Cubic Mn4Rh4Co3IrSi4 from first principles

Mn4Rh4Co3IrSi4 was modelled from MnRhCoSi (F-43m) by replacing 25% of the Co by Ir in an ordered pattern.

r2SCAN: meta-GGA DFT (our DFT code), gave the structure
HSE06: hybrid DFT (our DFT code), at the r2SCAN geometry
PBEsol: plane-wave DFT (our DFT code), relaxed for itself
PET-OMat-S: machine-learned potential, relaxed for itself

Computing times, on virtual CPUs of a shared AMD EPYC server
Method | k-points | One run
r2SCAN (our DFT code) | 5×5×5 | 1.8 min on 1 CPU
r2SCAN (VASP) | 5×5×5 | not given
PBEsol (our DFT code) | 5×5×5 | 70 s on 1 CPU
r2SCAN+rVV10 (our DFT code) | 5×5×5 | 70 s on 1 CPU
HSE06 (our DFT code) | 5×5×5 | 99 s on 12 CPUs
PET-OMat-S | n/a | under 1 s on 1 CPU
PBEsol+DMFT (w2dynamics) | 6×6×6 | not given
One run is the wall time to compute the 16-atom cell from scratch, at fixed geometry with those k-points, plus any analysis of its bands, orbitals and charges, which differs between methods. DMFT's k-points and times are for primitive cells, which can have fewer atoms, and one run covers its bands and all the iterations of its loop.

The formation energy's elemental references include antiferromagnetic fcc Mn. HSE06 tends to make a metal's bands too wide and its moments too large, so a GGA is often nearer to measurement. The density of states is a broadened average over interpolated bands, and can be 20% or more from the value at the Fermi level itself. The spins were started parallel, and another order may lie lower.

data_Mn4Rh4Co3IrSi4
_symmetry_space_group_name_H-M 'P-43m'
_symmetry_Int_Tables_number 215
_cell_length_a 5.842
_cell_length_b 5.842
_cell_length_c 5.842
_cell_angle_alpha 90
_cell_angle_beta 90
_cell_angle_gamma 90
loop_
_atom_site_label
_atom_site_fract_x
_atom_site_fract_y
_atom_site_fract_z
Si1 0.2468 0.2468 0.2468
Mn1 0.2443 0.2443 0.7557
Ir1 0.5 0.5 0.5
Co1 0 0 0.5
Rh1 0 0 0
Rh2 0 0.5 0.5

At 0 K, PET-OMat-S finds no imaginary vibration at the zone centre. Its r2SCAN energy of mixing from MnRhCoSi and MnRhIrSi in the F-43m structure is −3 meV/atom.

Property | r2SCAN | HSE06 | PBEsol | PET-OMat-S
Formation energy (eV/atom) | −0.628 | n/a | −0.480 | −0.483
Spin moment per atom (μB) | 1.25 | 1.26 | 1.24 | n/a
Volume per atom (Å³) | 12.46 | n/a | 12.24 | 12.67
Bulk modulus (GPa) | n/a | n/a | n/a | 205
Density of states within 0.4 eV of E_F (states/eV per atom) | 0.23 | 0.17 | 0.46 | n/a

It has no band gap in r2SCAN. It has none in HSE06 either. Dynamical mean-field theory (PBEsol+DMFT in w2dynamics; U = 7.3 eV and J = 0.88 eV on Co d; U = 6 eV and J = 0.76 eV on Mn d; U = 4.5 eV and J = 0.67 eV on Rh d) describes the paramagnet at 600 K. Such results depend on U and J. The paramagnet is a bad metal, in which d electrons of Mn scatter too strongly to form quasiparticles, so it has no mass enhancement. It has unscreened d moments of up to 3.7 μB.